Relaxed structures: AgCuSnSe3

A uniaxial stress strained AgCuSnSe3 along [100]. Positive strain is tensile. Indices refer to the conventional cell of the ordered crystal (Cm). The atoms and the rest of the lattice relaxed, so that the only stress is the imposed one.

AgCuSnSe3 (Cm), -1.5% uniaxial strain along [100], relaxed in PBEsol (GPAW):
{"group": "Cm", "cell": {"a": 13.398, "b": 4.158, "c": 5.847, "beta": 114.75}, "sites": [["Ag", "2a", 0.3336, 0.5, 0.5782], ["Cu", "2a", 0.1683, 0, 0.8939], ["Se", "2a", 0.0118, 0, 0.9976], ["Se", "2a", 0.1671, 0.5, 0.698], ["Se", "2a", 0.3181, 0, 0.3005], ["Sn", "2a", 0.001, 0.5, 0.2698]]}

AgCuSnSe3 (Cm), -0.75% uniaxial strain along [100], relaxed in PBEsol (GPAW):
{"group": "Cm", "cell": {"a": 13.501, "b": 4.152, "c": 5.835, "beta": 114.91}, "sites": [["Ag", "2a", 0.3328, 0.5, 0.5792], ["Cu", "2a", 0.1683, 0, 0.8951], ["Se", "2a", 0.0122, 0, 0.9965], ["Se", "2a", 0.1671, 0.5, 0.6974], ["Se", "2a", 0.319, 0, 0.3006], ["Sn", "2a", 0.0007, 0.5, 0.2692]]}

AgCuSnSe3 (Cm), +0.75% uniaxial strain along [100], relaxed in PBEsol (GPAW):
{"group": "Cm", "cell": {"a": 13.676, "b": 4.139, "c": 5.815, "beta": 115.0}, "sites": [["Ag", "2a", 0.3312, 0.5, 0.0816], ["Cu", "2a", 0.168, 0, 0.4386], ["Se", "2a", 0.0127, 0, 0.0308], ["Se", "2a", 0.1672, 0.5, 0.6382], ["Se", "2a", 0.3208, 0, 0.3409], ["Sn", "2a", 0.0001, 0.5, 0.7319]]}

AgCuSnSe3 (Cm), +1.5% uniaxial strain along [100], relaxed in PBEsol (GPAW):
{"group": "Cm", "cell": {"a": 13.699, "b": 4.133, "c": 5.805, "beta": 114.48}, "sites": [["Ag", "2a", 0.3304, 0.5, 0.0793], ["Cu", "2a", 0.1678, 0, 0.4371], ["Se", "2a", 0.0129, 0, 0.0323], ["Se", "2a", 0.1673, 0.5, 0.6388], ["Se", "2a", 0.3217, 0, 0.3427], ["Sn", "2a", 0.4999, 0, 0.7319]]}

AgCuSnSe3 (Cm), +1.5% uniaxial strain along [100], other dimensions held, relaxed in PBEsol (GPAW):
{"group": "Cm", "cell": {"a": 13.736, "b": 4.146, "c": 5.841, "beta": 114.78}, "sites": [["Ag", "2a", 0.3306, 0.5, 0.0805], ["Cu", "2a", 0.1679, 0, 0.4373], ["Se", "2a", 0.0127, 0, 0.0311], ["Se", "2a", 0.1671, 0.5, 0.6384], ["Se", "2a", 0.3215, 0, 0.3426], ["Sn", "2a", 0.0001, 0.5, 0.7321]]}
